Relaxed structures: ZrZn2

In ZrZn2, every Zn atom was replaced by Mn, Mo or Cd. Each began in the structure of ZrZn2, and the atoms and the lattice relaxed within its symmetry.

ZrMn2 (Fd-3m), held on the lattice of ZrZn2, spin-polarized, relaxed in PBE (VASP):
{"group": "Fd-3m", "origin": 2, "cell": {"a": 7.401}, "sites": [["Mn", "16c", 0, 0, 0], ["Zr", "8b", 0.125, 0.125, 0.625]]}
